Relaxed structures: V2Sn2S5Se3

Sheets with different numbers of (100) layers were taken from layered V2Sn2S5Se3, stacked as in the bulk. Indices refer to the conventional cell of the ordered crystal (Cm). Each sheet stands free in vacuum, and its atoms and in-plane lattice relaxed.

V2Sn2S5Se3 (Cm), spin-polarized, relaxed in rVV10:
{"group": "Cm", "cell": {"a": 13.365, "b": 3.584, "c": 13.044, "beta": 119.82}, "sites": [["S", "2a", 0.1129, 0.5, 0.4583], ["S", "2a", 0.128, 0.5, 0.9645], ["S", "2a", 0.1314, 0, 0.7339], ["S", "2a", 0.3689, 0, 0.033], ["S", "2a", 0.3709, 0.5, 0.2582], ["Se", "2a", 0.1249, 0, 0.2422], ["Se", "2a", 0.3714, 0, 0.5458], ["Se", "2a", 0.3861, 0.5, 0.7607], ["Sn", "2a", 0.4929, 0.5, 0.0018], ["Sn", "2a", 0.4945, 0.5, 0.4915], ["V", "2a", 0.0369, 0.5, 0.7694], ["V", "2a", 0.4811, 0, 0.2406]]}

A sheet of V2Sn2S5Se3 (Cm), 1 layer, spin-polarized, relaxed in r2SCAN+D3(BJ):
12
Lattice="3.5063 0 0 0 12.7145 0 0 0 16.04" pbc="T T F"
S 0 4.239 6.545
S 1.753 1.169 6.558
Se 0 10.452 6.584
S 1.753 7.595 6.669
V 1.753 3.181 7.726
Sn 0 6.408 8.011
Sn 0 12.69 8.011
V 1.753 9.519 8.252
Se 0 2.238 9.402
Se 1.753 5.078 9.516
S 0 8.538 9.51
S 1.753 11.537 9.461

A sheet of V2Sn2S5Se3 (Cm), 1 layer, spin-polarized, relaxed in rVV10:
12
Lattice="3.5665 0 0 0 12.9888 0 0 0 16.04" pbc="T T F"
S 0 4.327 6.446
S 1.783 1.295 6.555
S 1.783 7.831 6.633
Se 0 10.692 6.64
V 1.783 3.241 7.545
Sn 0 6.577 7.968
Sn 0 12.892 8.219
V 1.783 9.729 8.29
Se 0 2.399 9.322
Se 1.783 5.045 9.458
S 0 8.72 9.515
S 1.783 11.678 9.654

A sheet of V2Sn2S5Se3 (Cm), 2 layers, spin-polarized, relaxed in r2SCAN+D3(BJ):
24
Lattice="3.5082 0 0 0 12.7182 0 0 0 21.8392" pbc="T T F"
S 1.754 1.123 6.504
S 0 4.202 6.466
Se 0 10.418 6.548
S 1.754 7.576 6.616
V 1.754 3.145 7.648
Sn 0 6.371 7.937
Sn 0 12.658 7.966
V 1.754 9.492 8.22
Se 0 2.211 9.332
Se 1.754 5.037 9.428
S 1.754 11.504 9.42
S 0 8.499 9.461
S 1.754 1.024 12.407
Se 1.754 7.256 12.424
S 0 10.677 12.422
S 0 4.363 12.538
V 0 12.684 13.585
Sn 1.754 3.194 13.893
Sn 1.754 9.479 13.879
V 0 6.307 14.073
S 0 8.322 15.314
Se 1.754 11.744 15.261
Se 0 1.861 15.382
S 1.754 5.343 15.354

A sheet of V2Sn2S5Se3 (Cm), 2 layers, spin-polarized, relaxed in rVV10:
24
Lattice="3.5711 0 0 0 13.0128 0 0 0 21.8392" pbc="T T F"
S 0 4.348 6.443
S 1.786 1.318 6.501
S 1.786 7.857 6.639
Se 0 10.697 6.598
V 1.786 3.259 7.533
Sn 0 6.601 7.976
Sn 0 12.948 8.114
V 1.786 9.769 8.274
Se 0 2.392 9.302
Se 1.786 5.068 9.445
S 0 8.773 9.508
S 1.786 11.724 9.568
S 1.786 1.003 12.301
Se 1.786 7.374 12.408
S 0 10.983 12.382
S 0 4.464 12.499
V 0 12.923 13.406
Sn 1.786 3.248 13.876
Sn 1.786 9.583 14.003
V 0 6.408 14.051
Se 1.786 12.054 15.166
Se 0 1.71 15.332
S 1.786 5.435 15.331
S 0 8.36 15.424
